Computed properties of Ce2CoNiN (P4/mmm)

Ce2CoNiN was modelled from La2CoNiN (P4/mmm) by replacing La by Ce.

Method
PBEsol: plane-wave DFT (our DFT code), gave the structure
PBEsol+SOC: plane-wave DFT (VASP), at the PBEsol geometry
MACE-MPA-0: machine-learned potential, relaxed for itself
LDA: all-electron DFT (FLEUR), at the PBEsol geometry

Computing times, on virtual CPUs of a shared AMD EPYC server
Method | k-points | One run
PBEsol (our DFT code) | 7×7×10 | 87 s on 1 CPU
PBEsol+SOC (VASP) | 7×7×10 | not given
LDA (FLEUR) | 7×7×10 | not given
MACE-MPA-0 | n/a | under 1 s on 1 CPU
One run is the wall time to compute the 5-atom cell from scratch, at fixed geometry with those k-points, plus any analysis of its bands, orbitals and charges, which differs between methods.

The density of states is a broadened average over interpolated bands, and can be 20% or more from the value at the Fermi level itself. The spins were started parallel, and another order may lie lower.

Structure
{"space_group": "P4/mmm (No. 123)", "abc_angstrom": [4.839, 4.839, 3.567], "angles": [90, 90, 90], "sites": [["N", "1b", 0, 0, 0.5], ["Co", "1a", 0, 0, 0], ["Ni", "1c", 0.5, 0.5, 0], ["Ce", "2e", 0, 0.5, 0.5]]}

Stability
At 0 K, PBEsol finds it unstable, with imaginary vibration at the zone centre (down to 63i cm⁻¹).

Properties
Property | PBEsol | PBEsol+SOC | MACE-MPA-0 | LDA
Formation energy (eV/atom) | −0.568 | n/a | −0.591 | n/a
Spin moment per atom (μB) | 0.17 | 0.17 | n/a | 0.00
Volume per atom (Å³) | 16.70 | n/a | 17.18 | n/a
Bulk modulus (GPa) | 125 | n/a | 104 | n/a
Density of states at E_F (states/eV per atom) | 2.02 | 2.19 | n/a | 2.37
Shear modulus (GPa) | 29 | n/a | 23 | n/a

It has no band gap in PBEsol, and the states at the Fermi level are mainly Ce f. Local-orbital PBEsol in the program CP2K has no result, as it didn't converge within the allowed steps. r2SCAN in our DFT code has no result, as it didn't converge within the allowed steps.